Relaxed structures: AuAg4

Hydrostatic pressure was applied to AuAg4. The atoms and the lattice relaxed at each pressure.

AuAg4 (I4/m), relaxed in LDA (GPAW):
{"group": "I4/m", "cell": {"a": 6.343, "c": 4.022}, "sites": [["Ag", "8h", 0.0999, 0.6994, 0.5], ["Au", "2a", 0, 0, 0]]}

AuAg4 (I4/m), relaxed in mBEEF (VASP):
{"group": "I4/m", "cell": {"a": 6.476, "c": 4.136}, "sites": [["Ag", "8h", 0.1014, 0.7003, 0.5], ["Au", "2a", 0, 0, 0]]}

AuAg4 (I4/m), at 2.5 GPa, relaxed in r2SCAN (our DFT code):
{"group": "I4/m", "cell": {"a": 6.434, "c": 4.099}, "sites": [["Ag", "8h", 0.1004, 0.6996, 0.5], ["Au", "2a", 0, 0, 0]]}

AuAg4 (I4/m), at 2.5 GPa, relaxed in PBEsol (our DFT code):
{"group": "I4/m", "cell": {"a": 6.365, "c": 4.049}, "sites": [["Ag", "8h", 0.1002, 0.6997, 0.5], ["Au", "2a", 0, 0, 0]]}

AuAg4 (I4/m), at 2.5 GPa, relaxed in mBEEF (VASP):
{"group": "I4/m", "cell": {"a": 6.426, "c": 4.102}, "sites": [["Ag", "8h", 0.1012, 0.7001, 0.5], ["Au", "2a", 0, 0, 0]]}

AuAg4 (I4/m), at 2.5 GPa, relaxed in r2SCAN+SOC (our DFT code):
{"group": "I4/m", "cell": {"a": 6.426, "c": 4.095}, "sites": [["Ag", "8h", 0.1005, 0.6998, 0.5], ["Au", "2a", 0, 0, 0]]}

AuAg4 (I4/m), at 2.5 GPa, relaxed in HSE06 (our DFT code):
{"group": "I4/m", "cell": {"a": 6.456, "c": 4.141}, "sites": [["Ag", "8h", 0.1007, 0.7003, 0.5], ["Au", "2a", 0, 0, 0]]}

AuAg4 (I4/m), at 5 GPa, relaxed in r2SCAN (our DFT code):
{"group": "I4/m", "cell": {"a": 6.393, "c": 4.073}, "sites": [["Ag", "8h", 0.1002, 0.6996, 0.5], ["Au", "2a", 0, 0, 0]]}

AuAg4 (I4/m), at 5 GPa, relaxed in PBEsol (our DFT code):
{"group": "I4/m", "cell": {"a": 6.33, "c": 4.026}, "sites": [["Ag", "8h", 0.1001, 0.6997, 0.5], ["Au", "2a", 0, 0, 0]]}

AuAg4 (I4/m), at 5 GPa, relaxed in mBEEF (VASP):
{"group": "I4/m", "cell": {"a": 6.384, "c": 4.072}, "sites": [["Ag", "8h", 0.1009, 0.7, 0.5], ["Au", "2a", 0, 0, 0]]}

AuAg4 (I4/m), at 5 GPa, relaxed in r2SCAN+SOC (our DFT code):
{"group": "I4/m", "cell": {"a": 6.386, "c": 4.07}, "sites": [["Ag", "8h", 0.1004, 0.6998, 0.5], ["Au", "2a", 0, 0, 0]]}

AuAg4 (I4/m), at 5 GPa, relaxed in HSE06 (our DFT code):
{"group": "I4/m", "cell": {"a": 6.411, "c": 4.111}, "sites": [["Ag", "8h", 0.1005, 0.7002, 0.5], ["Au", "2a", 0, 0, 0]]}

AuAg4 (I4/m), at 10 GPa, relaxed in r2SCAN (our DFT code):
{"group": "I4/m", "cell": {"a": 6.325, "c": 4.028}, "sites": [["Ag", "8h", 0.1, 0.6995, 0.5], ["Au", "2a", 0, 0, 0]]}

AuAg4 (I4/m), at 10 GPa, relaxed in PBEsol (our DFT code):
{"group": "I4/m", "cell": {"a": 6.269, "c": 3.985}, "sites": [["Ag", "8h", 0.1, 0.6996, 0.5], ["Au", "2a", 0, 0, 0]]}

AuAg4 (I4/m), at 10 GPa, relaxed in LDA (GPAW):
{"group": "I4/m", "cell": {"a": 6.224, "c": 3.943}, "sites": [["Ag", "8h", 0.0996, 0.6992, 0.5], ["Au", "2a", 0, 0, 0]]}

AuAg4 (I4/m), at 10 GPa, relaxed in mBEEF (VASP):
{"group": "I4/m", "cell": {"a": 6.311, "c": 4.024}, "sites": [["Ag", "8h", 0.1005, 0.6999, 0.5], ["Au", "2a", 0, 0, 0]]}

AuAg4 (I4/m), at 10 GPa, relaxed in r2SCAN+SOC (our DFT code):
{"group": "I4/m", "cell": {"a": 6.318, "c": 4.026}, "sites": [["Ag", "8h", 0.1002, 0.6997, 0.5], ["Au", "2a", 0, 0, 0]]}

AuAg4 (I4/m), at 10 GPa, relaxed in HSE06 (our DFT code):
{"group": "I4/m", "cell": {"a": 6.34, "c": 4.055}, "sites": [["Ag", "8h", 0.1002, 0.7, 0.5], ["Au", "2a", 0, 0, 0]]}
